Orthorhombic RhIr2NbO8 from first principles

RhIr2NbO8 was derived from RuIr2NbO8 (Imm2; itself made from IrO2 by substitution) by replacing Ru by Rh.

The geometry is from PBEsol (VASP, 520 eV cutoff) under symmetry constraints. Values from the machine-learned potential MACE-MPA-0 follow a separate relaxation.

Computing times, on virtual CPUs of a shared server
Method | k-points | One run
PBEsol (VASP) | 7×7×7 | 2.9 min on 2 CPUs
LAK (VASP) | 7×7×7 | 1.8 min on 8 CPUs
MACE-MPA-0 | n/a | under 1 s on 1 CPU
One run is the wall time to compute the 12-atom cell from scratch, at fixed geometry with those k-points, plus any analysis of its bands, orbitals and charges, which differs between methods.

The density of states is a broadened average over interpolated bands, and can be 20% or more from the value at the Fermi level itself.

Formation energy (eV/atom): PBEsol gives −1.388
Volume per atom (Å³): PBEsol gives 10.85, MACE-MPA-0 gives 11.42
Bulk modulus (GPa): MACE-MPA-0 gives 233
Density of states within 0.4 eV of E_F (states/eV per atom): PBEsol gives 0.35

It has no band gap in PBEsol, and the states at the Fermi level are mainly Ir d and O p. Local-orbital LDA in the program SIESTA disagrees on the formation energy, giving −1.737 eV/atom.

At 0 K, MACE-MPA-0 finds no imaginary vibration at the zone centre.

The crystal is orthorhombic (Imm2). Its primitive cell in extended XYZ format, in Å:
12
Lattice="3.2225 -3.282 -3.0785 -3.2225 3.282 -3.0785 3.2225 3.282 3.0785" pbc="T T T"
O 3.222 1.328 -3.032
O 1.98 3.282 1.544
O 3.222 -1.328 -3.032
O 1.243 0 -1.535
O 3.222 1.272 -0.026
O 1.959 3.282 -1.532
O 0 2.01 -3.105
O 1.264 0 -4.61
Nb 3.222 0 -1.62
Rh 0 0 -0.002
Ir 0 3.282 -1.521
Ir 0 0 -3.079